Computed properties of AlIn3O6 (Pm)

AlIn3O6 was derived from Al2O3 (R3m) by replacing 75% of the Al by Ga in an ordered pattern, then replacing Ga by In.

VASP relaxed the cell in PBEsol, with PBE PAW potentials (O, Al, In_d), a 520 eV cutoff, Gaussian smearing of 0.1 eV. A copy was also relaxed with the machine-learned potential SevenNet-l3i5.

Computing times, on virtual CPUs of a shared server
Method | k-points | One run
PBEsol (VASP) | 10×6×5 | 1.8 min on 4 CPUs
SevenNet-l3i5 | n/a | 1.9 s on 1 CPU
One run is the wall time to compute the 10-atom cell from scratch, at fixed geometry with those k-points, plus any analysis of its bands, orbitals and charges, which differs between methods.

A machine-learned potential finds that this structure, once disturbed, distorts and gains at least 105 meV per atom.

The crystal is monoclinic (Pm). Its primitive cell in extended XYZ format, in Å:
10
Lattice="1.5796 2.736 0 5.5426 -3.2 0.016 1.8288 -1.0559 -6.0035" pbc="T T T"
O 3.689 -0.306 -1.123
O 2.045 -1.181 -5.897
O 3.834 -2.214 -4.238
O 6.618 -1.997 -4.561
O 5.792 -1.52 -2.431
O 1.548 -0.894 -2.787
In 3.526 -0.212 -3.389
In 5.471 -1.335 -0.432
In 1.881 -1.086 -0.49
Al 5.481 -3.164 -3.497

Al has 6 O at 1.95 to 2.04 Å; In has 5 O at 2.01 to 2.33 Å.

At 0 K, SevenNet-l3i5 finds almost no stiffness against one strain.

Method | Band gap (eV) | Formation energy (eV/atom) | Volume per atom (Å³) | Harmonic-mean electron mass (m_e)
PBEsol | 0.60 | −1.813 | 12.15 | 0.160
SevenNet-l3i5 | n/a | n/a | 12.76 | n/a

In PBEsol the gap is indirect; the valence edge is mainly O p; the conduction edge is mainly In s, O s and O p.